Relaxed structures: Ga2O3

Biaxial strain was applied to Ga2O3 in the (010) plane. Positive strain is tensile. The atoms and the rest of the lattice relaxed, so that the only stress is the imposed one.

Ga2O3 (C2/m), -1.5% biaxial strain in the (010) plane, relaxed in r2SCAN (VASP):
{"group": "C2/m", "cell": {"a": 12.099, "b": 3.078, "c": 5.74, "beta": 103.8}, "sites": [["Ga", "4i", 0.0896, 0, 0.2942], ["Ga", "4i", 0.1596, 0.5, 0.8128], ["O", "4i", 0.0036, 0.5, 0.2455], ["O", "4i", 0.1666, 0, 0.6093], ["O", "4i", 0.1724, 0, 0.0606]]}

Ga2O3 (C2/m), +1.5% biaxial strain in the (010) plane, relaxed in r2SCAN (VASP):
{"group": "C2/m", "cell": {"a": 12.467, "b": 3.022, "c": 5.915, "beta": 103.8}, "sites": [["Ga", "4i", 0.0915, 0, 0.296], ["Ga", "4i", 0.1579, 0.5, 0.8167], ["O", "4i", 0.004, 0.5, 0.2425], ["O", "4i", 0.1625, 0, 0.6098], ["O", "4i", 0.1739, 0, 0.065]]}

Ga2O3 (C2/m), +3% biaxial strain in the (010) plane, relaxed in r2SCAN (VASP):
{"group": "C2/m", "cell": {"a": 12.652, "b": 2.999, "c": 6.002, "beta": 103.8}, "sites": [["Ga", "4i", 0.0922, 0, 0.2963], ["Ga", "4i", 0.1569, 0.5, 0.8176], ["O", "4i", 0.0044, 0.5, 0.2416], ["O", "4i", 0.1606, 0, 0.6098], ["O", "4i", 0.1743, 0, 0.0661]]}

Ga2O3 (C2/m), +3% biaxial strain in the (010) plane, relaxed in PBEsol (VASP):
{"group": "C2/m", "cell": {"a": 12.65, "b": 3.002, "c": 5.988, "beta": 103.72}, "sites": [["Ga", "4i", 0.0918, 0, 0.2965], ["Ga", "4i", 0.157, 0.5, 0.8171], ["O", "4i", 0.0045, 0.5, 0.2419], ["O", "4i", 0.1612, 0, 0.6097], ["O", "4i", 0.1742, 0, 0.066]]}

Ga2O3 (C2/m), +3% biaxial strain in the (010) plane, other dimensions held, relaxed in r2SCAN (VASP):
{"group": "C2/m", "cell": {"a": 12.652, "b": 3.048, "c": 6.002, "beta": 103.8}, "sites": [["Ga", "4i", 0.0909, 0, 0.2959], ["Ga", "4i", 0.1571, 0.5, 0.8171], ["O", "4i", 0.0048, 0.5, 0.2413], ["O", "4i", 0.1589, 0, 0.6104], ["O", "4i", 0.1746, 0, 0.0672]]}

Ga2O3 (C2/m), +3% biaxial strain in the (010) plane, other dimensions held, relaxed in PBEsol (VASP):
{"group": "C2/m", "cell": {"a": 12.65, "b": 3.05, "c": 5.988, "beta": 103.72}, "sites": [["Ga", "4i", 0.0907, 0, 0.296], ["Ga", "4i", 0.1571, 0.5, 0.8167], ["O", "4i", 0.005, 0.5, 0.2415], ["O", "4i", 0.1594, 0, 0.6104], ["O", "4i", 0.1745, 0, 0.0669]]}
